Relaxed structures: TaN

The amount of Ag in TaN was varied, by putting it in place of one Ta atom (3-fold site) in cells of 36, 18 and 12 atoms. In each cell the atoms and the lattice relaxed.

TaN (P-62m), relaxed in SCAN (VASP):
{"group": "P-62m", "cell": {"a": 5.19, "c": 2.898}, "sites": [["N", "3f", 0, 0.6084, 0], ["Ta", "1a", 0, 0, 0], ["Ta", "2d", "1/3", "2/3", 0.5]]}

TaN (P-62m), relaxed in HISS (our DFT code):
{"group": "P-62m", "cell": {"a": 5.163, "c": 2.898}, "sites": [["N", "3f", 0, 0.6064, 0], ["Ta", "1a", 0, 0, 0], ["Ta", "2d", "1/3", "2/3", 0.5]]}

Ag substituting for Ta (3-fold site) in TaN (P-62m), 5.56% Ag, relaxed in r2SCAN (our DFT code):
{"group": "R3m", "cell": {"a": 9.047, "c": 17.407}, "sites": [["Ag", "3a", 0, 0, 0.1651], ["N", "9b", 0.0551, 0.5275, 0.8335], ["N", "9b", 0.071, 0.5355, 0.5001], ["N", "9b", 0.0716, 0.5358, 0.1666], ["N", "9b", 0.0726, 0.5363, 0.3328], ["N", "9b", 0.0728, 0.5364, 0.9993], ["N", "9b", 0.0737, 0.5368, 0.6683], ["Ta", "3a", 0, 0, 0.3351], ["Ta", "3a", 0, 0, 0.4988], ["Ta", "3a", 0, 0, 0.6668], ["Ta", "3a", 0, 0, 0.8339], ["Ta", "3a", 0, 0, 0.9975], ["Ta", "18c", 0.0004, 0.3346, 0.0834], ["Ta", "18c", 0.0005, 0.3327, 0.5835]]}

Ag substituting for Ta (3-fold site) in TaN (P-62m), 5.56% Ag, relaxed in PBEsol (our DFT code):
{"group": "R3m", "cell": {"a": 9.005, "c": 17.331}, "sites": [["Ag", "3a", 0, 0, 0.1654], ["N", "9b", 0.0558, 0.5279, 0.8335], ["N", "9b", 0.0704, 0.5352, 0.5001], ["N", "9b", 0.071, 0.5355, 0.1666], ["N", "9b", 0.0719, 0.536, 0.3328], ["N", "9b", 0.0721, 0.536, 0.9994], ["N", "9b", 0.0728, 0.5364, 0.6681], ["Ta", "3a", 0, 0, 0.335], ["Ta", "3a", 0, 0, 0.499], ["Ta", "3a", 0, 0, 0.6668], ["Ta", "3a", 0, 0, 0.8338], ["Ta", "3a", 0, 0, 0.9976], ["Ta", "18c", 0.0005, 0.3327, 0.5835], ["Ta", "18c", 0.0005, 0.3345, 0.0833]]}

Ag substituting for Ta (3-fold site) in TaN (P-62m), 5.56% Ag, relaxed in HSE06 (our DFT code):
{"group": "R3m", "cell": {"a": 9.018, "c": 17.363}, "sites": [["Ag", "3a", 0, 0, 0.1655], ["N", "9b", 0.0549, 0.5274, 0.8335], ["N", "9b", 0.0706, 0.5353, 0.5001], ["N", "9b", 0.0712, 0.5356, 0.1666], ["N", "9b", 0.0722, 0.5361, 0.3327], ["N", "9b", 0.0724, 0.5362, 0.9992], ["N", "9b", 0.0732, 0.5366, 0.6683], ["Ta", "3a", 0, 0, 0.3349], ["Ta", "3a", 0, 0, 0.4989], ["Ta", "3a", 0, 0, 0.6668], ["Ta", "3a", 0, 0, 0.8338], ["Ta", "3a", 0, 0, 0.9978], ["Ta", "18c", 0.0005, 0.3347, 0.0834], ["Ta", "18c", 0.0005, 0.3327, 0.5835]]}

Ag substituting for Ta (3-fold site) in TaN (P-62m), 5.56% Ag, relaxed in HISS (our DFT code):
{"group": "R3m", "cell": {"a": 8.988, "c": 17.32}, "sites": [["Ag", "3a", 0, 0, 0.1653], ["N", "9b", 0.0547, 0.5274, 0.8335], ["N", "9b", 0.0704, 0.5352, 0.5001], ["N", "9b", 0.071, 0.5355, 0.1666], ["N", "9b", 0.0719, 0.5359, 0.3328], ["N", "9b", 0.0722, 0.5361, 0.9992], ["N", "9b", 0.0731, 0.5366, 0.6684], ["Ta", "3a", 0, 0, 0.3349], ["Ta", "3a", 0, 0, 0.4988], ["Ta", "3a", 0, 0, 0.6668], ["Ta", "3a", 0, 0, 0.8338], ["Ta", "3a", 0, 0, 0.9977], ["Ta", "18c", 0.0005, 0.3348, 0.0834], ["Ta", "18c", 0.0006, 0.3326, 0.5835]]}

Ag substituting for Ta (3-fold site) in TaN (P-62m), 11.1% Ag, relaxed in r2SCAN (our DFT code):
{"group": "R3m", "cell": {"a": 9.085, "c": 8.68}, "sites": [["Ag", "3a", 0, 0, 0.6891], ["N", "9b", 0.0532, 0.5266, 0.3284], ["N", "9b", 0.0713, 0.5356, 0.0009], ["N", "9b", 0.0725, 0.5363, 0.6642], ["Ta", "3a", 0, 0, 0.0126], ["Ta", "3a", 0, 0, 0.3311], ["Ta", "18c", 0.0003, 0.3316, 0.1644]]}

Ag substituting for Ta (3-fold site) in TaN (P-62m), 11.1% Ag, relaxed in PBEsol (our DFT code):
{"group": "R3m", "cell": {"a": 9.039, "c": 8.646}, "sites": [["Ag", "3a", 0, 0, 0.687], ["N", "9b", 0.0541, 0.527, 0.3289], ["N", "9b", 0.0708, 0.5354, 0.0006], ["N", "9b", 0.0717, 0.5359, 0.6646], ["Ta", "3a", 0, 0, 0.0115], ["Ta", "3a", 0, 0, 0.3312], ["Ta", "18c", 0.0017, 0.3349, 0.8313]]}

Ag substituting for Ta (3-fold site) in TaN (P-62m), 11.1% Ag, relaxed in HSE06 (our DFT code):
{"group": "R3m", "cell": {"a": 9.058, "c": 8.655}, "sites": [["Ag", "3a", 0, 0, 0.6871], ["N", "9b", 0.0525, 0.5262, 0.3284], ["N", "9b", 0.0707, 0.5354, 0.0011], ["N", "9b", 0.0723, 0.5361, 0.6643], ["Ta", "3a", 0, 0, 0.0123], ["Ta", "3a", 0, 0, 0.3321], ["Ta", "18c", 0.0004, 0.3314, 0.1645]]}

Ag substituting for Ta (3-fold site) in TaN (P-62m), 11.1% Ag, relaxed in HISS (our DFT code):
{"group": "R3m", "cell": {"a": 9.031, "c": 8.631}, "sites": [["Ag", "3a", 0, 0, 0.6872], ["N", "9b", 0.0519, 0.5259, 0.3282], ["N", "9b", 0.0705, 0.5353, 0.0015], ["N", "9b", 0.0722, 0.5361, 0.6639], ["Ta", "3a", 0, 0, 0.0129], ["Ta", "3a", 0, 0, 0.3324], ["Ta", "18c", 0.0008, 0.3313, 0.1644]]}

Ag substituting for Ta (3-fold site) in TaN (P-62m), 16.7% Ag, relaxed in r2SCAN (our DFT code):
{"group": "P-62m", "cell": {"a": 5.277, "c": 5.768}, "sites": [["Ag", "1b", 0, 0, 0.5], ["N", "3f", 0, 0.6156, 0], ["N", "3g", 0, 0.5752, 0.5], ["Ta", "1a", 0, 0, 0], ["Ta", "4h", "1/3", "2/3", 0.2514]]}

Ag substituting for Ta (3-fold site) in TaN (P-62m), 16.7% Ag, relaxed in PBEsol (our DFT code):
{"group": "P-62m", "cell": {"a": 5.247, "c": 5.747}, "sites": [["Ag", "1b", 0, 0, 0.5], ["N", "3f", 0, 0.6141, 0], ["N", "3g", 0, 0.5779, 0.5], ["Ta", "1a", 0, 0, 0], ["Ta", "4h", "1/3", "2/3", 0.251]]}

Ag substituting for Ta (3-fold site) in TaN (P-62m), 16.7% Ag, relaxed in LDA (Quantum ESPRESSO):
{"group": "P-62m", "cell": {"a": 5.214, "c": 5.71}, "sites": [["Ag", "1b", 0, 0, 0.5], ["N", "3f", 0, 0.6135, 0], ["N", "3g", 0, 0.5794, 0.5], ["Ta", "1a", 0, 0, 0], ["Ta", "4h", "1/3", "2/3", 0.2508]]}

Ag substituting for Ta (3-fold site) in TaN (P-62m), 16.7% Ag, relaxed in SCAN (VASP):
{"group": "P-62m", "cell": {"a": 5.263, "c": 5.753}, "sites": [["Ag", "1b", 0, 0, 0.5], ["N", "3f", 0, 0.6165, 0], ["N", "3g", 0, 0.5767, 0.5], ["Ta", "1a", 0, 0, 0], ["Ta", "4h", "1/3", "2/3", 0.2515]]}

Ag substituting for Ta (3-fold site) in TaN (P-62m), 16.7% Ag, relaxed in HSE06 (our DFT code):
{"group": "P-62m", "cell": {"a": 5.261, "c": 5.752}, "sites": [["Ag", "1b", 0, 0, 0.5], ["N", "3f", 0, 0.6152, 0], ["N", "3g", 0, 0.575, 0.5], ["Ta", "1a", 0, 0, 0], ["Ta", "4h", "1/3", "2/3", 0.2514]]}

Ag substituting for Ta (3-fold site) in TaN (P-62m), 16.7% Ag, relaxed in HISS (our DFT code):
{"group": "P-62m", "cell": {"a": 5.246, "c": 5.735}, "sites": [["Ag", "1b", 0, 0, 0.5], ["N", "3f", 0, 0.6151, 0], ["N", "3g", 0, 0.5747, 0.5], ["Ta", "1a", 0, 0, 0], ["Ta", "4h", "1/3", "2/3", 0.2518]]}
